Relaxed structures: Sn2S3

One point defect at a time was put into a sheet of Sn2S3: Sn-on-S antisite (3-fold site); S vacancy (4-fold site); Sn vacancy (6-fold site). The perfect cell has 30 atoms. Its lattice was held, and the atoms relaxed.

A sheet of Sn2S3, relaxed in HSE06:
30
Lattice="0 11.0982 0 -10.6621 0 0 0 0 16.5022" pbc="T T F"
S -10.532 0.925 6.361
S -10.532 4.624 6.361
S -10.532 8.324 6.361
Sn -7.945 2.775 6.595
Sn -7.945 6.474 6.595
Sn -7.945 10.173 6.595
S -3.136 2.775 6.976
S -3.136 6.474 6.976
S -3.136 10.173 6.976
S -6.272 0.925 7.506
S -6.272 4.624 7.506
S -6.272 8.324 7.506
Sn -0.748 2.775 7.828
Sn -0.748 6.474 7.828
Sn -0.748 10.173 7.828
Sn -3.778 0.925 8.674
Sn -3.778 4.624 8.674
Sn -3.778 8.324 8.674
S -8.917 2.775 8.996
S -8.917 6.474 8.996
S -8.917 10.173 8.996
S -1.39 0.925 9.526
S -1.39 4.624 9.526
S -1.39 8.324 9.526
Sn -7.243 0.925 9.907
Sn -7.243 4.624 9.907
Sn -7.243 8.324 9.907
S -4.656 2.775 10.141
S -4.656 6.474 10.141
S -4.656 10.173 10.141

A neutral Sn-on-S antisite (3-fold site) in a sheet of Sn2S3, 30-atom cell, relaxed in HSE06:
30
Lattice="0 11.0982 0 -10.6621 0 0 0 0 16.5022" pbc="T T F"
S -10.192 0.712 6.223
S -10.192 4.837 6.223
Sn -8.362 2.775 6.441
Sn -4.651 2.775 6.446
Sn -8.017 6.513 6.447
S -10.525 8.324 6.358
Sn -8.017 10.134 6.447
S -3.048 6.36 7.064
S -3.048 10.288 7.064
S -6.238 0.945 7.44
S -6.238 4.604 7.44
S -6.06 8.324 7.644
Sn -0.939 2.775 7.692
Sn -0.664 6.465 7.884
Sn -0.664 10.183 7.884
Sn -3.78 8.324 8.726
S -8.993 2.775 8.925
S -8.792 6.492 8.916
S -8.792 10.155 8.916
Sn -3.677 0.873 8.982
Sn -3.677 4.677 8.982
S -1.34 8.324 9.532
S -1.258 0.894 9.599
S -1.258 4.656 9.599
Sn -7.248 1.008 9.84
Sn -7.248 4.541 9.84
Sn -7.146 8.324 9.94
S -4.542 6.499 10.339
S -4.542 10.148 10.339
S -4.704 2.775 10.358

A neutral Sn-on-S antisite (3-fold site) in a sheet of Sn2S3, 30-atom cell, relaxed in PBEsol:
30
Lattice="0 11.0879 0 -10.5392 0 0 0 0 16.5022" pbc="T T F"
S -10.177 0.789 6.293
S -10.177 4.755 6.293
S -10.307 8.316 6.388
Sn -8.179 2.772 6.482
Sn -4.476 2.772 6.467
Sn -8.03 6.512 6.537
Sn -8.03 10.12 6.537
S -2.974 6.436 6.979
S -2.974 10.196 6.979
S -6.17 0.947 7.334
S -6.17 4.597 7.334
S -6.081 8.316 7.465
Sn -0.798 2.772 7.847
Sn -0.649 6.461 7.954
Sn -0.649 10.171 7.954
Sn -3.751 8.316 8.616
Sn -3.616 0.89 8.883
Sn -3.616 4.654 8.883
S -8.85 2.772 8.974
S -8.72 6.467 9.017
S -8.72 10.165 9.017
S -1.364 8.316 9.594
S -1.236 0.851 9.705
S -1.236 4.693 9.705
Sn -6.999 1.002 9.822
Sn -6.999 4.542 9.822
Sn -7.01 8.316 9.862
S -4.622 6.469 10.227
S -4.622 10.163 10.227
S -4.759 2.772 10.334

A neutral Sn-on-S antisite (3-fold site) in a sheet of Sn2S3, 30-atom cell, relaxed in r2SCAN:
30
Lattice="0 11.1308 0 -10.6678 0 0 0 0 16.5022" pbc="T T F"
S -10.202 0.731 6.218
S -10.202 4.835 6.218
Sn -8.381 2.783 6.418
Sn -8.013 6.528 6.441
S -10.506 8.348 6.352
Sn -8.013 10.168 6.441
Sn -4.647 2.783 6.451
S -3.037 6.391 7.043
S -3.037 10.305 7.043
S -6.248 0.954 7.441
S -6.248 4.611 7.441
S -6.079 8.348 7.632
Sn -0.938 2.783 7.708
Sn -0.65 6.484 7.896
Sn -0.65 10.213 7.896
Sn -3.774 8.348 8.711
S -8.999 2.783 8.921
S -8.791 6.51 8.919
S -8.791 10.186 8.919
Sn -3.692 0.875 8.97
Sn -3.692 4.69 8.97
S -1.269 0.898 9.619
S -1.269 4.667 9.619
S -1.332 8.348 9.552
Sn -7.254 1.018 9.848
Sn -7.254 4.548 9.848
Sn -7.145 8.348 9.948
S -4.551 6.522 10.336
S -4.551 10.175 10.336
S -4.723 2.783 10.376

A neutral S vacancy (4-fold site) in a sheet of Sn2S3, 30-atom cell, relaxed in HSE06:
29
Lattice="0 11.0982 0 -10.6621 0 0 0 0 16.5022" pbc="T T F"
S -10.543 4.654 6.331
S -10.543 8.294 6.331
S -10.485 0.925 6.373
Sn -7.972 6.474 6.629
Sn -7.931 2.514 6.745
Sn -7.931 10.434 6.745
S -3.221 6.474 6.914
S -3.123 2.699 7.001
S -3.123 10.249 7.001
S -6.265 4.504 7.516
S -6.265 8.444 7.516
Sn -0.852 6.474 7.734
Sn -0.716 2.815 7.82
Sn -0.716 10.133 7.82
Sn -3.844 4.613 8.628
Sn -3.844 8.335 8.628
Sn -3.578 0.925 8.838
S -8.877 6.474 9.034
S -8.991 2.806 9.074
S -8.991 10.142 9.074
S -1.437 4.66 9.478
S -1.437 8.288 9.478
Sn -7.218 0.925 9.565
S -1.243 0.925 9.571
Sn -7.227 4.634 9.924
Sn -7.227 8.314 9.924
S -4.643 2.743 10.142
S -4.696 6.474 10.128
S -4.643 10.205 10.142

A neutral S vacancy (4-fold site) in a sheet of Sn2S3, 30-atom cell, relaxed in PBEsol:
29
Lattice="0 11.0879 0 -10.5392 0 0 0 0 16.5022" pbc="T T F"
S -10.351 0.924 6.403
S -10.282 4.609 6.38
S -10.282 8.327 6.38
Sn -8.004 6.468 6.664
Sn -7.946 2.54 6.78
Sn -7.946 10.396 6.78
S -3.051 2.7 6.938
S -3.103 6.468 6.859
S -3.051 10.236 6.938
S -6.232 4.509 7.409
S -6.232 8.427 7.409
Sn -0.751 6.468 7.821
Sn -0.681 2.805 7.917
Sn -0.681 10.131 7.917
Sn -3.808 4.616 8.55
Sn -3.808 8.32 8.55
Sn -3.604 0.924 8.731
S -8.826 6.468 9.109
S -8.877 2.765 9.18
S -8.877 10.171 9.18
Sn -6.937 0.924 9.48
S -1.441 4.657 9.538
S -1.441 8.279 9.538
S -1.304 0.924 9.634
Sn -7.069 4.625 9.868
Sn -7.069 8.311 9.868
S -4.706 2.747 10.099
S -4.705 6.468 10.086
S -4.706 10.189 10.099

A neutral S vacancy (4-fold site) in a sheet of Sn2S3, 30-atom cell, relaxed in r2SCAN:
29
Lattice="0 11.1308 0 -10.6678 0 0 0 0 16.5022" pbc="T T F"
S -10.539 4.666 6.324
S -10.539 8.319 6.324
S -10.487 0.928 6.364
Sn -8.003 6.493 6.608
Sn -7.919 2.518 6.744
Sn -7.919 10.468 6.744
S -3.208 6.493 6.903
S -3.124 2.712 6.981
S -3.124 10.274 6.981
S -6.281 4.527 7.517
S -6.281 8.459 7.517
Sn -0.709 2.82 7.831
Sn -0.831 6.493 7.756
Sn -0.709 10.166 7.831
Sn -3.849 4.63 8.621
Sn -3.849 8.356 8.621
Sn -3.601 0.928 8.816
S -8.897 6.493 9.025
S -8.987 2.806 9.075
S -8.987 10.18 9.075
S -1.438 4.669 9.5
S -1.438 8.317 9.5
Sn -7.189 0.928 9.569
S -1.263 0.928 9.585
Sn -7.239 4.652 9.931
Sn -7.239 8.334 9.931
S -4.659 2.751 10.148
S -4.701 6.493 10.14
S -4.659 10.235 10.148

A neutral Sn vacancy (6-fold site) in a sheet of Sn2S3, 30-atom cell, relaxed in HSE06:
29
Lattice="0 11.0982 0 -10.6621 0 0 0 0 16.5022" pbc="T T F"
S -0.1 0.599 6.078
Sn -8.098 10.411 6.265
S -10.536 7.967 6.503
S -3.132 2.686 6.585
Sn -8.262 6.609 6.719
Sn -7.704 3.057 6.805
S -10.407 4.358 6.902
S -6.127 0.942 7.019
S -3.149 6.302 6.954
S -6.386 8.43 7.003
S -3.176 10.033 7.242
Sn -0.957 2.317 7.561
S -6.036 4.841 7.8
Sn -0.925 6.236 8.039
Sn -0.763 10.085 7.971
Sn -3.767 4.089 8.399
Sn -3.614 8.116 8.542
S -8.899 10.297 8.694
S -8.318 2.667 9.337
S -8.647 6.656 9.326
Sn -7.126 8.631 9.327
Sn -6.347 1.238 9.41
S -1.063 0.958 9.509
S -1.382 8.167 9.668
S -1.843 4.651 9.758
S -5.126 7.289 10.215
S -4.652 2.704 10.313
Sn -6.869 4.77 10.279
S -6.128 10.387 10.747

A neutral Sn vacancy (6-fold site) in a sheet of Sn2S3, 30-atom cell, relaxed in PBEsol:
29
Lattice="0 11.0879 0 -10.5392 0 0 0 0 16.5022" pbc="T T F"
S -10.328 0.898 6.414
Sn -8.156 10.279 6.438
S -10.407 8.17 6.533
S -2.935 2.638 6.626
Sn -8.148 6.541 6.673
Sn -7.947 2.816 6.754
S -6.127 0.881 6.861
S -10.205 4.521 6.884
S -3.08 6.35 6.922
S -6.204 8.386 7.064
S -3.125 10.154 7.195
S -6.144 4.712 7.534
Sn -0.911 2.558 7.994
Sn -0.822 6.388 8.11
Sn -0.774 10.154 8.087
Sn -3.788 4.21 8.208
Sn -3.74 8.207 8.445
S -8.754 10.271 8.957
S -8.666 6.563 9.238
Sn -6.227 1.157 9.267
S -8.275 2.533 9.336
Sn -7.046 8.516 9.37
S -1.102 0.905 9.746
S -1.741 4.519 9.661
S -1.512 8.206 9.729
Sn -6.788 4.69 10.079
S -4.632 2.794 10.157
S -5.1 7.048 10.169
S -5.673 10.273 10.516

A neutral Sn vacancy (6-fold site) in a sheet of Sn2S3, 30-atom cell, relaxed in r2SCAN:
29
Lattice="0 11.1308 0 -10.6678 0 0 0 0 16.5022" pbc="T T F"
S -10.617 0.781 6.303
Sn -8.186 10.432 6.331
S -10.566 8.099 6.499
S -3.02 2.626 6.626
Sn -8.257 6.66 6.646
Sn -7.834 2.985 6.745
S -10.362 4.456 6.883
S -3.137 6.304 6.943
S -6.169 0.929 6.956
S -6.326 8.46 7.039
S -3.163 10.102 7.222
S -6.13 4.81 7.663
Sn -0.93 2.477 7.881
Sn -0.766 10.153 8.03
Sn -0.87 6.315 8.053
Sn -3.82 4.126 8.286
Sn -3.695 8.161 8.477
S -8.882 10.304 8.813
S -8.696 6.645 9.243
S -8.36 2.634 9.305
Sn -6.351 1.217 9.358
Sn -7.118 8.62 9.351
S -1.113 0.881 9.678
S -1.764 4.498 9.657
S -1.463 8.157 9.694
S -4.692 2.768 10.24
Sn -6.903 4.772 10.18
S -5.137 7.211 10.199
S -5.96 10.395 10.667
